Relaxed structures: MgF2

Hydrostatic pressure was applied to MgF2. The atoms and the lattice relaxed at each pressure.

MgF2 (P42/mnm), at 2.5 GPa, relaxed in PBEsol (Quantum ESPRESSO):
{"group": "P4_2/mnm", "cell": {"a": 4.59, "c": 3.04}, "sites": [["F", "4f", 0.197, 0.803, 0.5], ["Mg", "2a", 0, 0, 0]]}

MgF2 (P42/mnm), at 5 GPa, relaxed in PBEsol (Quantum ESPRESSO):
{"group": "P4_2/mnm", "cell": {"a": 4.554, "c": 3.022}, "sites": [["F", "4f", 0.1973, 0.8027, 0.5], ["Mg", "2a", 0, 0, 0]]}

MgF2 (P42/mnm), at 7.5 GPa, relaxed in r2SCAN (VASP):
{"group": "P4_2/mnm", "cell": {"a": 4.507, "c": 2.984}, "sites": [["F", "4f", 0.198, 0.802, 0.5], ["Mg", "2a", 0, 0, 0]]}

MgF2 (P42/mnm), at 7.5 GPa, relaxed in PBEsol (Quantum ESPRESSO):
{"group": "P4_2/mnm", "cell": {"a": 4.522, "c": 3.005}, "sites": [["F", "4f", 0.1976, 0.8024, 0.5], ["Mg", "2a", 0, 0, 0]]}

MgF2 (P42/mnm), at 10 GPa, relaxed in PBEsol (Quantum ESPRESSO):
{"group": "P4_2/mnm", "cell": {"a": 4.492, "c": 2.989}, "sites": [["F", "4f", 0.1978, 0.8022, 0.5], ["Mg", "2a", 0, 0, 0]]}
